NbOFBr2 (C2)

This crystal was built from NbOClBr2 (C2) by replacing Cl by F.

We optimised the atoms and lattice with plane-wave r2SCAN+D3(BJ) in our DFT code, keeping the symmetry. For comparison we relaxed it with the hybrid HSE06+D3(BJ) (our DFT code), rVV10 (our DFT code) and the machine-learned potential SevenNet-l3i5+D3(BJ).

Computing times, on virtual CPUs of a shared AMD EPYC server
Method | k-points | One run
r2SCAN+D3(BJ) (our DFT code) | 6×6×6 | 2.4 min on 1 CPU
rVV10 (our DFT code) | 6×6×6 | 87 s on 1 CPU
TASK (GPAW) | 6×6×6 | not given
HSE06+D3(BJ) (our DFT code) | 4×4×4 | 97 s on 2 CPUs
SevenNet-l3i5+D3(BJ) | n/a | under 1 s on 1 CPU
PBEsol+DMFT (w2dynamics) | 10×10×10 | not given
One run is the wall time to compute the 10-atom cell from scratch, at fixed geometry with those k-points, plus any analysis of its bands, orbitals and charges, which differs between methods. Semilocal runs correct the energies, forces and stresses of HSE06+D3(BJ) (our DFT code) for a coarse k-mesh, and a single run's time leaves them out. DMFT's k-points and times are for primitive cells, which can have fewer atoms, and one run covers its bands and all the iterations of its loop.

The formation energy's elemental references include the Br2 molecule. HSE06+D3(BJ) (our DFT code): In tests on layered crystals, this functional made a layer's own lattice about 1% too small, and put the layers about 3% too close. The HSE06+D3(BJ) k-mesh is coarse, which can put its gap about 0.05 eV off.

Monoclinic, C2 (No. 5), with a = 12.530 Å, b = 3.904 Å, c = 10.539 Å, β = 115.5°
O 4c (0.1184, 0.547, 0.1898)
F 4c (0.2882, 0.057, 0.2661)
Br 4c (0.3904, 0.562, 0.0589), 4c (0.1008, 0.055, 0.4200)
Nb 4c (0.1264, 0.001, 0.2047)

Nb has 3 Br at 2.43 to 2.70, 1 F at 1.86 and 2 O at 1.78 to 2.14 Å.

Property | r2SCAN+D3(BJ) | HSE06+D3(BJ) | rVV10 | SevenNet-l3i5+D3(BJ)
Band gap (eV) | 2.54 | 3.40 | 2.00 | n/a
Formation energy (eV/atom) | −2.182 | −2.037 | −2.129 | −1.941
Volume per atom (Å³) | 23.27 | 22.62 | 23.17 | 23.21
Bulk modulus (GPa) | n/a | 17 | 18 | 16
Harmonic-mean electron mass (m_e) | n/a | n/a | 4.820 | n/a
Harmonic-mean hole mass (m_e) | 1.69 | 1.47 | 1.66 | n/a
Shear modulus (GPa) | n/a | 10 | 10 | 8
Highest TO phonon at Γ (cm⁻¹) | 676 | 710 | 628 | 675

In r2SCAN+D3(BJ) the gap is nearly direct; the valence edge is mainly Br p; the conduction edge is mainly Nb d. Dynamical mean-field theory (PBEsol+DMFT in w2dynamics; U = 3.1 eV and J = 0.48 eV on Nb d; a static U of 3 eV on Br p and 12 eV on F p and 8 eV on O p) describes the paramagnet at 600 K. Such results depend on U and J, and a gap is typically 0.6 eV off. The paramagnet is an insulator, whose states are 5% Nb d just below the gap and 76% just above. It has a gap of about 2.4 eV and no large unscreened d moment.

At 0 K, r2SCAN+D3(BJ) finds no imaginary vibration at the zone centre.